Computed properties of CsTlIF2 (Imm2)

CsTlIF2 was built from CsTlClF2 (Imm2; itself made from CsTlF3 by substitution) by replacing Cl by I.

How was it computed?
We optimised the atoms and lattice with plane-wave PBE in our DFT code, keeping the symmetry. We then ran the hybrid HSE06@PBE (GPAW) on the result. For comparison we relaxed it with the machine-learned potential PET-MAD-S 1.6.

Computing times, on virtual CPUs of a shared Intel Xeon (Granite Rapids) server
Method | k-points | One run
PBE (our DFT code) | 5×5×5 | 2.8 min on 1 CPU
r2SCAN+D3(BJ) (our DFT code) | 5×5×5 | 83 s on 1 CPU
HSE06@PBE (GPAW) | 3×3×3 | not given
PET-MAD-S 1.6 | n/a | under 1 s on 1 CPU
One run is the wall time to compute the 10-atom cell from scratch, at fixed geometry with those k-points, plus any analysis of its bands, orbitals and charges, which differs between methods.

A machine-learned potential finds that this structure, once disturbed, distorts and gains at least 20 meV per atom. Spin-orbit coupling is left out of the properties listed below, though the crystal holds I and Tl. The formation energy's elemental references include the I2 molecule.

Where are the atoms?
The crystal is orthorhombic, Imm2 (No. 44), with a = 8.716 Å, b = 9.728 Å, c = 7.909 Å. Its sites are F 4c (0.171, 0, 0.249), 4d (0, 0.231, 0.050); I 4c (0.239, 0, 0.774); Cs 4d (0, 0.218, 0.439); Tl 2b (1/2, 0, 0.441), 2a (0, 0, 0.038). Cs has 3 F at 2.99 to 3.08 Å; Tl has 4 F at 2.24 to 3.25 and 2 I at 2.95 to 3.48 Å.

What does the calculation predict?
Property | PBE | HSE06@PBE | PET-MAD-S 1.6
Band gap (eV) | 1.95 | 2.76 | n/a
Formation energy (eV/atom) | −1.776 | n/a | −1.969
Volume per atom (Å³) | 33.53 | n/a | 30.88
Highest TO phonon at Γ (cm⁻¹) | 324 | n/a | 361

In PBE the gap is indirect; the valence edge is mainly I p.

What is known of its stability?
At 0 K, PBE finds a vibration that is very soft or unstable.